Relaxed structures: Al2AsSb

One point defect at a time was put into Al2AsSb: Al vacancy (next to 2 As and 2 Sb); Al vacancy (next to 4 As); Sb-on-As antisite. The perfect cell has 32 atoms. Its lattice was held, and the atoms relaxed.

Al2AsSb (P-4m2), relaxed in PBE (VASP):
{"group": "P-4m2", "cell": {"a": 4.236, "c": 11.929}, "sites": [["Al", "1a", 0, 0, 0], ["Al", "1d", 0, 0, 0.5], ["Al", "2f", 0.5, 0.5, 0.2697], ["As", "2g", 0, 0.5, 0.6148], ["Sb", "2g", 0, 0.5, 0.1348]]}

A neutral Al vacancy (next to 2 As and 2 Sb) in Al2AsSb (P-4m2), 32-atom cell, relaxed in PBE (VASP):
{"group": "Imm2", "cell": {"a": 8.472, "b": 8.472, "c": 23.859}, "sites": [["Al", "2a", 0, 0, 0.1158], ["Al", "2a", 0, 0, 0.3863], ["Al", "2a", 0, 0, 0.6121], ["Al", "2a", 0, 0, 0.8863], ["Al", "2b", 0, 0.5, 0.1146], ["Al", "2b", 0, 0.5, 0.3841], ["Al", "2b", 0, 0.5, 0.8866], ["Al", "8e", 0.2429, 0.2511, 0.5029], ["Al", "8e", 0.2483, 0.2601, 0.7474], ["As", "4c", 0.2482, 0.5, 0.4433], ["As", "4c", 0.249, 0, 0.4441], ["As", "4d", 0, 0.2495, 0.0574], ["As", "4d", 0, 0.2572, 0.5635], ["Sb", "4c", 0.2221, 0.5, 0.6736], ["Sb", "4c", 0.2482, 0, 0.6838], ["Sb", "4d", 0, 0.2465, 0.316], ["Sb", "4d", 0, 0.2503, 0.8171]]}

A neutral Al vacancy (next to 4 As) in Al2AsSb (P-4m2), 32-atom cell, spin-polarized, relaxed in PBE (VASP):
{"group": "I-4m2", "cell": {"a": 8.472, "c": 23.859}, "sites": [["Al", "2b", 0, 0, 0.5], ["Al", "2c", 0, 0.5, 0.25], ["Al", "2d", 0, 0.5, 0.75], ["Al", "4e", 0, 0, 0.2495], ["Al", "4f", 0, 0.5, 0.0007], ["Al", "16j", 0.2451, 0.2497, 0.1121], ["As", "8i", 0, 0.2489, 0.0538], ["As", "8i", 0, 0.2498, 0.5575], ["Sb", "8i", 0, 0.2503, 0.3179], ["Sb", "8i", 0, 0.2503, 0.8182]]}

A neutral Sb-on-As antisite in Al2AsSb (P-4m2), 32-atom cell, relaxed in PBE (VASP):
32
Lattice="0 8.472 0 -8.472 0 0 4.236 4.236 11.9295" pbc="T T T"
Al 0 0.033 0.048
Al 0 4.203 0.048
Sb -4.236 6.354 1.547
Sb -4.236 2.118 1.604
Sb 0 6.354 1.607
Sb 0 2.118 1.674
Al -6.336 2.118 3.234
Al -2.136 2.118 3.234
Al -6.324 6.354 3.173
Al -2.148 6.354 3.173
As -6.33 4.261 4.566
As -2.142 4.261 4.566
As -6.33 8.447 4.566
As -2.142 8.447 4.566
Al 0 4.331 5.883
Al 0 8.377 5.883
Al -4.236 4.251 5.962
Al -4.236 8.457 5.962
As -4.236 6.354 7.335
As 0 6.354 7.335
As -4.236 10.59 7.318
Sb 0 10.59 7.355
Al -2.126 6.354 8.705
Al 2.126 6.354 8.705
Al -2.237 10.59 8.802
Al 2.237 10.59 8.802
Sb -2.145 4.265 10.349
Sb 2.145 4.265 10.349
Sb -2.145 8.442 10.349
Sb 2.145 8.442 10.349
Al 0 4.249 11.91
Al 0 8.459 11.91
